Relaxed structures: Ge5SiP6

In a sheet of Ge5SiP6, a fraction x of the Si atoms was replaced by C. Every composition used one cell of 24 atoms with 2 of these sites, and the atoms and the in-plane lattice relaxed.

A sheet of Ge10SiCP12, relaxed in PBEsol (GPAW):
24
Lattice="1.7797 10.4769 0 -7.1124 -0.0012 0 0 0 17.8111" pbc="T T F"
P -5.338 2.346 6.549
P -1.775 2.413 6.462
P -3.539 5.716 7.233
P -0.018 5.758 7.276
P -5.293 9.634 7.27
P -1.814 9.618 7.283
Ge -3.554 3.413 7.591
Ge -0.003 3.436 7.593
Ge -1.778 0.511 7.839
Ge -5.333 0.52 8.046
Ge -5.307 6.075 8.725
Ge -1.806 6.032 8.785
Ge -5.314 8.448 9.297
Ge -1.794 8.431 9.322
Ge -3.599 3.367 10.032
Ge 0.043 3.377 10.03
C -5.333 0.543 10.094
Si -1.777 0.515 10.226
P -5.33 4.792 10.707
P -3.559 9.232 10.664
P -1.782 4.658 10.758
P 0.01 8.815 10.76
P -6.823 1.307 11.107
P -3.845 1.301 11.11

A sheet of Ge5CP6, relaxed in PBEsol (GPAW):
24
Lattice="1.7533 10.4544 0 -7.0106 -0.0005 0 0 0 17.7455" pbc="T T F"
P -5.258 2.355 6.522
P -1.753 2.355 6.522
P -5.256 9.592 7.246
P -1.751 9.593 7.246
P -3.507 5.754 7.283
P -0.002 5.754 7.283
Ge -3.506 3.438 7.581
Ge -0.001 3.438 7.581
Ge -5.257 0.49 7.969
Ge -1.752 0.49 7.969
Ge -5.259 6.042 8.805
Ge -1.754 6.042 8.805
Ge -5.256 8.441 9.29
Ge -1.751 8.441 9.29
C -5.257 0.512 9.993
C -1.752 0.512 9.993
Ge -3.506 3.335 10.008
Ge 0 3.336 10.008
P -3.503 9.211 10.628
P 0.002 9.211 10.628
P -5.258 4.673 10.762
P -1.753 4.673 10.762
P -3.504 1.171 10.892
P 0.001 1.171 10.892
